Relaxed structures: NaLiInGaS4

In NaLiInGaS4, a fraction x of the Na atoms was replaced by Ag. Every composition used one cell of 16 atoms with 2 of these sites, and the atoms and the lattice relaxed.

NaLiInGaS4 (C2), relaxed in PBEsol (GPAW):
{"group": "C2", "cell": {"a": 8.434, "b": 10.475, "c": 5.964, "beta": 135.0}, "sites": [["Ga", "2b", 0, 0.25, 0.5], ["In", "2a", 0, 0.5, 0], ["Li", "2b", 0, 0.75, 0.5], ["Na", "2a", 0, 0, 0], ["S", "4c", 0.22, 0.3611, 0.469], ["S", "4c", 0.249, 0.6389, 0.0291]]}

NaLiInGaS4 (C2), relaxed in optB88-vdW (SIESTA):
{"group": "C2", "cell": {"a": 8.455, "b": 10.794, "c": 5.978, "beta": 134.98}, "sites": [["Ga", "2b", 0, 0.7501, 0.5], ["In", "2a", 0, 0.5, 0], ["Li", "2b", 0, 0.2497, 0.5], ["Na", "2a", 0, 0, 0], ["S", "4c", 0.2256, 0.639, 0.9747], ["S", "4c", 0.2493, 0.861, 0.5235]]}

NaLi2AgIn2Ga2S8 (C2), relaxed in r2SCAN (VASP):
{"group": "C2", "cell": {"a": 8.229, "b": 10.75, "c": 8.234, "beta": 90.04}, "sites": [["Ag", "2a", 0, 0.9981, 0], ["Ga", "4c", 0.247, 0.2499, 0.7524], ["In", "2a", 0, 0.4999, 0], ["In", "2b", 0, 0.9999, 0.5], ["Li", "4c", 0.2498, 0.2498, 0.2461], ["Na", "2b", 0, 0.5022, 0.5], ["S", "4c", 0.0123, 0.362, 0.7627], ["S", "4c", 0.0163, 0.8639, 0.2561], ["S", "4c", 0.2364, 0.1407, 0.5145], ["S", "4c", 0.2445, 0.6336, 0.0143]]}

NaLi2AgIn2Ga2S8 (C2), relaxed in optB88-vdW (SIESTA):
{"group": "C2", "cell": {"a": 8.287, "b": 10.973, "c": 8.297, "beta": 90.05}, "sites": [["Ag", "2a", 0, 0.0016, 0], ["Ga", "4c", 0.2479, 0.7501, 0.2471], ["In", "2a", 0, 0.5004, 0], ["In", "2b", 0, 0.9991, 0.5], ["Li", "4c", 0.2499, 0.2497, 0.2472], ["Na", "2b", 0, 0.4998, 0.5], ["S", "4c", 0.0094, 0.6385, 0.2397], ["S", "4c", 0.0119, 0.1363, 0.7455], ["S", "4c", 0.2401, 0.8595, 0.4886], ["S", "4c", 0.246, 0.3655, 0.9901]]}

LiAgInGaS4 (C2), relaxed in PBEsol (GPAW):
{"group": "C2", "cell": {"a": 8.07, "b": 10.789, "c": 5.706, "beta": 134.99}, "sites": [["Ag", "2a", 0, 0, 0], ["Ga", "2b", 0, 0.25, 0.5], ["In", "2a", 0, 0.5, 0], ["Li", "2b", 0, 0.75, 0.5], ["S", "4c", 0.2371, 0.3661, 0.979], ["S", "4c", 0.2419, 0.1339, 0.5048]]}

LiAgInGaS4 (C2), relaxed in r2SCAN (VASP):
{"group": "C2", "cell": {"a": 8.11, "b": 10.828, "c": 5.734, "beta": 134.99}, "sites": [["Ag", "2a", 0, 0, 0], ["Ga", "2b", 0, 0.2499, 0.5], ["In", "2a", 0, 0.5, 0], ["Li", "2b", 0, 0.7501, 0.5], ["S", "4c", 0.2321, 0.3643, 0.4899], ["S", "4c", 0.2423, 0.1357, 0.9746]]}
